Gd2SnSi2 (P4/mbm)

The starting structure is that of Ce2SnSi2 (Amm2), with Ce replaced by Gd.

VASP relaxed the atoms and the lattice in PBE+U, with PBE PAW potentials (Si, Sn_d, Gd), a 520 eV cutoff, Gaussian smearing of 0.1 eV, U = 6 eV on Gd f and 4×4×3 k-points along the computed cell's own vectors. The spins are collinear and spin–orbit coupling is left out, so no moment has an orbital part. An atom's moment is the part within a sphere round it, so the atoms' moments needn't add up to the cell's. In a test, a search of spin orders like the one below ended with antiparallel spins for three in four known antiferromagnets, and with parallel ones for seven in eight ferromagnets.

Computing times, on virtual CPUs of a shared server
Method | k-points | Work | Runs | Total CPU time
PBE+U (VASP) | 4×4×3 | 1 cell of 20 atoms, relaxed | 8 | 17 h
A total includes any relaxation, mostly from another method's geometry, and further runs for band edges, spin states, other properties or references, whose cells and meshes can differ.

The PBE+U formation energy is against the pure elements, each relaxed by the same method, and has no fitted corrections. In a test on known compounds, such values lay typically 0.05 eV per atom from measured enthalpies, and over 0.18 in one case of ten. It doesn't show whether the crystal is stable against other compounds.

The crystal is tetragonal (P4/mbm). Its 20-atom cell in fractional coordinates:
a, b, c = 7.335, 7.335, 8.484 Å; α, β, γ = 90°, 90°, 90°
Si 0.8852 0.1145 0
Si 0.1145 0.8852 0
Si 0.6145 0.6145 0
Si 0.3852 0.3852 0
Si 0.8852 0.1145 0.5
Si 0.1145 0.8852 0.5
Si 0.6145 0.6145 0.5
Si 0.3852 0.3852 0.5
Sn 0.4998 0.9998 0
Sn 0.9998 0.4998 0
Sn 0.4998 0.9998 0.5
Sn 0.9998 0.4998 0.5
Gd 0.3195 0.6802 0.25
Gd 0.6802 0.3195 0.25
Gd 0.1802 0.1802 0.25
Gd 0.8195 0.8195 0.25
Gd 0.3195 0.6802 0.75
Gd 0.6802 0.3195 0.75
Gd 0.1802 0.1802 0.75
Gd 0.8195 0.8195 0.75

Spin moments in μB, in the same order of atoms:
PBE+U: 0.00 0.00 0.00 0.00 0.00 0.00 0.00 0.00 0.00 0.00 0.00 0.00 6.96 6.96 6.96 6.96 −6.96 −6.96 −6.96 −6.96

Net spin moment of the 20-atom cell: PBE+U gives 0.00 μB
Formation energy: PBE+U gives −0.644 eV/atom
Volume: PBE+U gives 22.82 Å³ per atom

In PBE+U the state given has antiparallel spins that cancel, and no gap or one of under 0.1 eV. Its spins started with sizes of 7 μB on Gd. The cell was doubled to hold this order. The crystal was first relaxed from a start with parallel spins, and two other patterns of signs were then tried at that geometry. The lower lay 22 meV per atom of Gd below the first state, so it was relaxed in its turn and is the one given. The first had parallel spins, with a net moment of 57.55 μB for this cell. An order that wasn't tried may lie lower. The relaxation kept the symmetry of the atoms and their starting spins. Any distortions of under 0.02 Å were then averaged out. The crystal started in the space group Amm2 and ended in P4/mbm. That change may belong to this one state at 0 K, and need not be seen in a sample.